Relaxed structures: RbK2Ag3Sb2

In RbK2Ag3Sb2, one Ag atom in 12 was replaced by Zn, Cd or Au. All runs used one cell of 32 atoms, in which the atoms and the lattice relaxed.

RbK2Ag3Sb2 (R-3m), relaxed in r2SCAN (VASP):
{"group": "R-3m", "cell": {"a": 6.21, "c": 22.959}, "sites": [["Ag", "9d", 0, 0.5, 0.5], ["K", "6c", 0, 0, 0.4129], ["Rb", "3a", 0, 0, 0], ["Sb", "6c", 0, 0, 0.2555]]}

RbK2Ag3Sb2 (R-3m), relaxed in PBEsol (VASP):
{"group": "R-3m", "cell": {"a": 6.136, "c": 22.618}, "sites": [["Ag", "9d", 0, 0.5, 0.5], ["K", "6c", 0, 0, 0.4137], ["Rb", "3a", 0, 0, 0], ["Sb", "6c", 0, 0, 0.2563]]}

Zn substituting for Ag in RbK2Ag3Sb2 (R-3m), 1 in 12, relaxed in r2SCAN (VASP):
{"group": "C2/m", "cell": {"a": 16.849, "b": 12.482, "c": 10.403, "beta": 111.68}, "sites": [["Ag", "2b", 0, 0.5, 0], ["Ag", "4f", 0.25, 0.25, 0.5], ["Ag", "8j", 0.1251, 0.3739, 0.2515], ["Ag", "8j", 0.1253, 0.1246, 0.2423], ["K", "4i", 0.1637, 0.5, 0.589], ["K", "4i", 0.1644, 0, 0.5836], ["K", "8j", 0.0878, 0.2546, 0.9127], ["Rb", "4h", 0, 0.2548, 0.5], ["Rb", "4i", 0.2476, 0.5, 0.0004], ["Sb", "4i", 0.0045, 0.5, 0.7422], ["Sb", "4i", 0.0077, 0, 0.7577], ["Sb", "8j", 0.2437, 0.2495, 0.7561], ["Zn", "2a", 0, 0, 0]]}

Zn substituting for Ag in RbK2Ag3Sb2 (R-3m), 1 in 12, relaxed in PBEsol (VASP):
{"group": "C2/m", "cell": {"a": 16.609, "b": 12.326, "c": 10.271, "beta": 111.63}, "sites": [["Ag", "2b", 0, 0.5, 0], ["Ag", "4f", 0.25, 0.25, 0.5], ["Ag", "8j", 0.125, 0.374, 0.2513], ["Ag", "8j", 0.125, 0.1245, 0.243], ["K", "4i", 0.1644, 0.5, 0.5882], ["K", "4i", 0.1654, 0, 0.583], ["K", "8j", 0.0868, 0.2545, 0.9133], ["Rb", "4h", 0, 0.2546, 0.5], ["Rb", "4i", 0.2476, 0.5, 0.0006], ["Sb", "4i", 0.0054, 0.5, 0.7415], ["Sb", "4i", 0.0088, 0, 0.7555], ["Sb", "8j", 0.2432, 0.2498, 0.7571], ["Zn", "2a", 0, 0, 0]]}

Cd substituting for Ag in RbK2Ag3Sb2 (R-3m), 1 in 12, relaxed in r2SCAN (VASP):
{"group": "C2/m", "cell": {"a": 16.855, "b": 12.496, "c": 10.477, "beta": 111.81}, "sites": [["Ag", "2b", 0, 0.5, 0], ["Ag", "4f", 0.25, 0.25, 0.5], ["Ag", "8j", 0.124, 0.3735, 0.2505], ["Ag", "8j", 0.124, 0.1256, 0.2487], ["Cd", "2a", 0, 0, 0], ["K", "4i", 0.1635, 0.5, 0.5883], ["K", "4i", 0.1676, 0, 0.588], ["K", "8j", 0.0885, 0.254, 0.9109], ["Rb", "4h", 0, 0.2536, 0.5], ["Rb", "4i", 0.248, 0.5, 0.0008], ["Sb", "4i", 0.0052, 0.5, 0.7437], ["Sb", "4i", 0.0064, 0, 0.7414], ["Sb", "8j", 0.2453, 0.2509, 0.756]]}

Cd substituting for Ag in RbK2Ag3Sb2 (R-3m), 1 in 12, relaxed in PBEsol (VASP):
{"group": "C2/m", "cell": {"a": 16.624, "b": 12.336, "c": 10.33, "beta": 111.64}, "sites": [["Ag", "2b", 0, 0.5, 0], ["Ag", "4f", 0.25, 0.25, 0.5], ["Ag", "8j", 0.1239, 0.3735, 0.2503], ["Ag", "8j", 0.1243, 0.1253, 0.2502], ["Cd", "2a", 0, 0, 0], ["K", "4i", 0.164, 0.5, 0.5873], ["K", "4i", 0.1689, 0, 0.5875], ["K", "8j", 0.0875, 0.2541, 0.9118], ["Rb", "4h", 0, 0.2536, 0.5], ["Rb", "4i", 0.2476, 0.5, 0.0008], ["Sb", "4i", 0.0061, 0.5, 0.7429], ["Sb", "4i", 0.0073, 0, 0.7397], ["Sb", "8j", 0.2447, 0.2511, 0.7571]]}

Au substituting for Ag in RbK2Ag3Sb2 (R-3m), 1 in 12, relaxed in r2SCAN (VASP):
{"group": "C2/m", "cell": {"a": 16.888, "b": 12.397, "c": 10.452, "beta": 111.26}, "sites": [["Ag", "2b", 0, 0.5, 0], ["Ag", "4f", 0.25, 0.25, 0.5], ["Ag", "8j", 0.1258, 0.3753, 0.2506], ["Ag", "8j", 0.1272, 0.1259, 0.2529], ["Au", "2a", 0, 0, 0], ["K", "4i", 0.1625, 0, 0.587], ["K", "4i", 0.1627, 0.5, 0.5869], ["K", "8j", 0.0862, 0.2484, 0.9153], ["Rb", "4h", 0, 0.2517, 0.5], ["Rb", "4i", 0.249, 0, 0.0016], ["Sb", "4i", 0.0042, 0, 0.746], ["Sb", "4i", 0.0052, 0.5, 0.7441], ["Sb", "8j", 0.243, 0.2489, 0.7554]]}

Au substituting for Ag in RbK2Ag3Sb2 (R-3m), 1 in 12, relaxed in PBEsol (VASP):
{"group": "C2/m", "cell": {"a": 16.657, "b": 12.251, "c": 10.317, "beta": 111.26}, "sites": [["Ag", "2b", 0, 0.5, 0], ["Ag", "4f", 0.25, 0.25, 0.5], ["Ag", "8j", 0.1255, 0.3753, 0.2501], ["Ag", "8j", 0.1266, 0.1255, 0.2518], ["Au", "2a", 0, 0, 0], ["K", "4i", 0.1635, 0.5, 0.5861], ["K", "4i", 0.1637, 0, 0.5864], ["K", "8j", 0.0856, 0.2486, 0.9155], ["Rb", "4h", 0, 0.2515, 0.5], ["Rb", "4i", 0.2494, 0, 0.0015], ["Sb", "4i", 0.0053, 0, 0.7448], ["Sb", "4i", 0.0062, 0.5, 0.7434], ["Sb", "8j", 0.2427, 0.249, 0.7564]]}
